CaCu2Sn2 (Cmcm)

CaCu2Sn2 was modelled from CaCu2Sn2 (C2/m) by relaxing it anew from a structure of space group Cmcm.

The geometry is from r2SCAN (our DFT code, 500 eV cutoff) under symmetry constraints. Values from PBEsol (our DFT code) and the machine-learned potential SevenNet-0 follow a separate relaxation.

Computing times, on virtual CPUs of a shared AMD EPYC server
Method | k-points | One run
r2SCAN (our DFT code) | 7×7×3 | 67 s on 1 CPU
r2SCAN (VASP) | 7×7×3 | not given
PBEsol (our DFT code) | 7×7×3 | 49 s on 1 CPU
r2SCAN-L (VASP) | 7×7×3 | not given
revTPSS (VASP) | 7×7×3 | not given
HSE06 (our DFT code) | 7×7×3 | 85 s on 6 CPUs
HSEsol+SOC (our DFT code) | 7×7×3 | 5 min on 16 CPUs
SevenNet-0 | n/a | under 1 s on 1 CPU
One run is the wall time to compute the 10-atom cell from scratch, at fixed geometry with those k-points, plus any analysis of its bands, orbitals and charges, which differs between methods.

A machine-learned potential finds that this structure, once disturbed, distorts and gains at least 37 meV per atom. The density of states is a broadened average over interpolated bands, and can be 20% or more from the value at the Fermi level itself.

{"space_group": "Cmcm (No. 63)", "abc_angstrom": [6.292, 6.196, 10.953], "angles": [90, 90, 90], "sites": [["Ca", "4c", 0, 0.223, 0.25], ["Cu", "8e", 0.2095, 0, 0], ["Sn", "8f", 0, 0.7116, 0.1192]]}

At 0 K, PBEsol finds it unstable, with imaginary vibration at the zone centre (down to 33i cm⁻¹). In r2SCAN another structure, of space group C2/m, lies 39 meV/atom lower.

Method | Formation energy (eV/atom) | Volume per atom (Å³) | Density of states at E_F (states/eV per atom) | Highest phonon at Γ (cm⁻¹)
r2SCAN | −0.302 | 21.35 | 0.33 | n/a
PBEsol | −0.309 | 20.89 | 0.34 | 219
SevenNet-0 | −0.311 | 21.81 | n/a | 209

It has no band gap in r2SCAN. It has none in HSE06 or HSEsol+SOC either.